In2B2PBi3 (Pmm2)

This crystal was derived from In2Al2PSb3 (Pmm2; itself made from In4PAs3 by substitution) by replacing Sb by Bi, then replacing Al by B.

Method
We optimised the atoms and lattice with plane-wave PBEsol in VASP, keeping the symmetry. For comparison we relaxed it with the machine-learned potential PET-MAD-S 1.6.

Computing times, on virtual CPUs of a shared server
Method | k-points | One run
PBEsol (VASP) | 8×4×6 | 3.9 min on 2 CPUs
PET-MAD-S 1.6 | n/a | under 1 s on 1 CPU
One run is the wall time to compute the 8-atom cell from scratch, at fixed geometry with those k-points, plus any analysis of its bands, orbitals and charges, which differs between methods.

The cell's proportions changed by 64% as it relaxed. A machine-learned potential finds that this structure, once disturbed, distorts and gains at least 42 meV per atom. The density of states is a broadened average over interpolated bands, and can be 20% or more from the value at the Fermi level itself. The formation energy's elemental references include orthorhombic P.

Structure
The crystal is orthorhombic (Pmm2). Its primitive cell in JSON:
{"lattice_angstrom": [[0.0, 3.7156, 0.0], [0.0, 0.0, 6.918], [8.0007, 0.0, 0.0]], "species": ["B", "B", "P", "In", "In", "Bi", "Bi", "Bi"], "fractional": [[0.0, 0.2731, 0.9746], [0.0, 0.7269, 0.9746], [0.0, 0.5, 0.8467], [0.5, 0.0, 0.4829], [0.5, 0.5, 0.5895], [0.5, 0.2753, 0.1623], [0.0, 0.0, 0.807], [0.5, 0.7247, 0.1623]]}

Properties
Method | Formation energy (eV/atom) | Volume per atom (Å³) | Density of states at E_F (states/eV per atom)
PBEsol | 0.399 | 25.71 | 0.39
PET-MAD-S 1.6 | 0.379 | 26.99 | n/a

It has no band gap in PBEsol.

Stability
At 0 K, PET-MAD-S 1.6 finds almost no stiffness against one strain. In PBEsol it is unstable against its elements.